CrNiAs6P2 (P-31c)

The starting structure is that of WNiP8 (P-31c), with W replaced by Cr, and the P on one of its sites replaced by As.

VASP relaxed the atoms and the lattice in PBE, with PBE PAW potentials (P, Cr_pv, Ni_pv, As), a 520 eV cutoff, Gaussian smearing of 0.1 eV and 5×5×3 k-points along the computed cell's own vectors. The spins are collinear and spin–orbit coupling is left out, so no moment has an orbital part. An atom's moment is the part within a sphere round it, so the atoms' moments needn't add up to the cell's.

Computing times, on virtual CPUs of a shared server
Method | k-points | Work | Runs | Total CPU time
PBE (VASP) | 5×5×3 | 1 cell of 20 atoms, relaxed | 5 | 78 min
A total includes any relaxation, mostly from another method's geometry, and further runs for band edges, spin states, other properties or references, whose cells and meshes can differ.

The PBE formation energy is against the pure elements, each relaxed by the same method, and has no fitted corrections. In a test on known compounds, such values lay typically 0.05 eV per atom from measured enthalpies, and over 0.18 in one case of ten. It doesn't show whether the crystal is stable against other compounds.

The crystal is trigonal (P-31c). Its 20-atom cell in fractional coordinates:
a, b, c = 6.542, 6.542, 9.078 Å; α, β, γ = 90°, 90°, 120°
P 0.6667 0.3333 0.5184
P 0.3333 0.6667 0.4816
P 0.6667 0.3333 0.9816
P 0.3333 0.6667 0.0184
Cr 0.3333 0.6667 0.75
Cr 0.6667 0.3333 0.25
Ni 0 0 0.5
Ni 0 0 0
As 0.7083 0.0304 0.6471
As 0.2917 0.9696 0.3529
As 0.9696 0.6779 0.6471
As 0.7083 0.6779 0.8529
As 0.0304 0.3221 0.3529
As 0.2917 0.3221 0.1471
As 0.3221 0.2917 0.6471
As 0.9696 0.2917 0.8529
As 0.6779 0.7083 0.3529
As 0.0304 0.7083 0.1471
As 0.3221 0.0304 0.8529
As 0.6779 0.9696 0.1471

Spin moments in μB, in the same order of atoms:
PBE: 0.00 0.00 0.00 0.00 0.00 0.00 0.00 0.00 0.00 0.00 0.00 0.00 0.00 0.00 0.00 0.00 0.00 0.00 0.00 0.00

Net spin moment of the 20-atom cell: PBE gives 0.00 μB
Formation energy: PBE gives −0.079 eV/atom
Volume: PBE gives 16.82 Å³ per atom

In PBE the state given has no atom with a moment of 0.1 μB or more, and no gap or one of under 0.1 eV. Its spins started with sizes of 3 μB on Cr and 1.5 μB on Ni. The crystal was first relaxed from a start with parallel spins, and two other patterns of signs were then tried at that geometry. Both ended with much the same moments as the first. An order that wasn't tried may lie lower. The relaxation kept the symmetry of the atoms and their starting spins. Any distortions of under 0.02 Å were then averaged out.